Computed properties of SrAl2NbO6 (P4/mmm)

This crystal was derived from BaAl2HfO6 (P4/mmm; itself made from LaAlO3 by substitution) by replacing Hf by Zr, then replacing Ba by Sr, then replacing Zr by Nb.

Structure relaxed by PBE in the program Quantum ESPRESSO. Relaxed separately: the machine-learned potential MACE-MPA-0.

Computing times, on virtual CPUs of a shared server
Method | k-points | One run
PBE (Quantum ESPRESSO) | 8×8×4 | 2.3 min on 8 CPUs
MACE-MPA-0 | n/a | under 1 s on 1 CPU
One run is the wall time to compute the 10-atom cell from scratch, at fixed geometry with those k-points, plus any analysis of its bands, orbitals and charges, which differs between methods.

A machine-learned potential finds that this structure, once disturbed, distorts and gains at least 181 meV per atom. The density of states is a broadened average over interpolated bands, and can be 20% or more from the value at the Fermi level itself.

Tetragonal, P4/mmm (No. 123), with a = 3.712 Å, c = 7.355 Å
O 4i (0, 1/2, 0.285), 1a (0, 0, 0), 1b (0, 0, 1/2)
Al 2g (0, 0, 0.255)
Sr 1c (1/2, 1/2, 0)
Nb 1d (1/2, 1/2, 1/2)

Method | Formation energy (eV/atom) | Volume per atom (Å³) | Bulk modulus (GPa) | Density of states at E_F (states/eV per atom)
PBE | −2.499 | 10.14 | n/a | 0.22
MACE-MPA-0 | −2.655 | 10.23 | 186 | n/a

It has no band gap in PBE, and the states at the Fermi level are mainly Nb d.

At 0 K, MACE-MPA-0 finds it unstable, with imaginary vibration at the zone centre (down to 307i cm⁻¹).